Relaxed structures: CeNi2Al3

One point defect at a time was put into CeNi2Al3: Ce-on-Ni antisite; Ce vacancy. The perfect cell has 36 atoms. Its lattice was held, and the atoms relaxed.

CeNi2Al3 (P6/mmm), relaxed in r2SCAN:
{"group": "P6/mmm", "cell": {"a": 5.253, "c": 4.019}, "sites": [["Al", "3g", 0, 0.5, 0.5], ["Ce", "1a", 0, 0, 0], ["Ni", "2c", "1/3", "2/3", 0]]}

A neutral Ce-on-Ni antisite in CeNi2Al3 (P6/mmm), 36-atom cell, relaxed in r2SCAN:
{"group": "R32", "cell": {"a": 9.098, "c": 24.116}, "sites": [["Al", "18f", 0.0009, 0.1767, 0.9068], ["Al", "18f", 0.006, 0.1676, 0.4148], ["Al", "18f", 0.0073, 0.1696, 0.2509], ["Ce", "3a", 0, 0, 0], ["Ce", "9d", 0, 0.6721, 0], ["Ce", "9e", 0, 0.671, 0.5], ["Ni", "3b", 0, 0, 0.5], ["Ni", "6c", 0, 0, 0.1692], ["Ni", "6c", 0, 0, 0.333], ["Ni", "9d", 0, 0.327, 0], ["Ni", "9e", 0, 0.317, 0.5]]}

A neutral Ce-on-Ni antisite in CeNi2Al3 (P6/mmm), 36-atom cell, relaxed in PBEsol:
{"group": "R32", "cell": {"a": 9.06, "c": 24.002}, "sites": [["Al", "18f", 0.0013, 0.1765, 0.9066], ["Al", "18f", 0.0061, 0.1676, 0.4146], ["Al", "18f", 0.0078, 0.17, 0.251], ["Ce", "3a", 0, 0, 0], ["Ce", "9d", 0, 0.674, 0], ["Ce", "9e", 0, 0.671, 0.5], ["Ni", "3b", 0, 0, 0.5], ["Ni", "6c", 0, 0, 0.1695], ["Ni", "6c", 0, 0, 0.3329], ["Ni", "9d", 0, 0.3267, 0], ["Ni", "9e", 0, 0.3149, 0.5]]}

A neutral Ce vacancy in CeNi2Al3 (P6/mmm), 36-atom cell, relaxed in r2SCAN:
{"group": "R-3m", "cell": {"a": 9.098, "c": 24.116}, "sites": [["Al", "18h", 0.0003, 0.5001, 0.084], ["Al", "18h", 0.001, 0.5005, 0.4139], ["Al", "18h", 0.0033, 0.5016, 0.2508], ["Ce", "3b", 0, 0, 0.5], ["Ce", "6c", 0, 0, 0.1676], ["Ce", "6c", 0, 0, 0.3344], ["Ni", "18f", 0, 0.3361, 0], ["Ni", "18g", 0, 0.3435, 0.5]]}

A neutral Ce vacancy in CeNi2Al3 (P6/mmm), 36-atom cell, relaxed in PBEsol:
{"group": "R-3m", "cell": {"a": 9.06, "c": 24.002}, "sites": [["Al", "18h", 0.0002, 0.5001, 0.0846], ["Al", "18h", 0.0004, 0.5002, 0.4135], ["Al", "18h", 0.0033, 0.5016, 0.2508], ["Ce", "3b", 0, 0, 0.5], ["Ce", "6c", 0, 0, 0.1675], ["Ce", "6c", 0, 0, 0.3344], ["Ni", "18f", 0, 0.3394, 0], ["Ni", "18g", 0, 0.3444, 0.5]]}
